Relaxed structures: CdHg3Te4

The amount of As in CdHg3Te4 was varied, by putting it in place of one Te atom in cells of 32, 16 and 8 atoms. In each cell the atoms and the lattice relaxed.

As substituting for Te in CdHg3Te4 (P-43m), 6.25% As, relaxed in PBE (VASP):
{"group": "R3m", "cell": {"a": 18.709, "c": 11.447}, "sites": [["As", "3a", 0, 0, 0.9919], ["Cd", "3a", 0, 0, 0.759], ["Cd", "9b", 0.0002, 0.5001, 0.748], ["Hg", "9b", 0.0828, 0.1656, 0.4161], ["Hg", "9b", 0.1498, 0.0749, 0.0761], ["Hg", "18c", 0.0005, 0.2504, 0.753], ["Te", "9b", 0.0829, 0.1658, 0.6677], ["Te", "9b", 0.1668, 0.3336, 0.3328], ["Te", "9b", 0.1669, 0.0834, 0.33], ["Te", "18c", 0.0857, 0.4179, 0.6698]]}

As substituting for Te in CdHg3Te4 (P-43m), 12.5% As, spin-polarized, relaxed in PBE (VASP):
{"group": "R3m", "cell": {"a": 9.318, "c": 22.717}, "sites": [["As", "3a", 0, 0, 0.6208], ["Cd", "3a", 0, 0, 0.503], ["Cd", "3a", 0, 0, 0.9987], ["Hg", "9b", 0.0028, 0.5014, 0.5023], ["Hg", "9b", 0.1826, 0.3651, 0.3295], ["Te", "3a", 0, 0, 0.1256], ["Te", "9b", 0.0009, 0.5004, 0.1242], ["Te", "9b", 0.169, 0.338, 0.9613]]}

As substituting for Te in CdHg3Te4 (P-43m), 25% As, relaxed in PBE (VASP):
{"group": "R3m", "cell": {"a": 9.25, "c": 11.176}, "sites": [["As", "3a", 0, 0, 0.2438], ["Cd", "3a", 0, 0, 0.0031], ["Hg", "9b", 0.0294, 0.5147, 0.9966], ["Te", "9b", 0.0044, 0.5022, 0.2545]]}
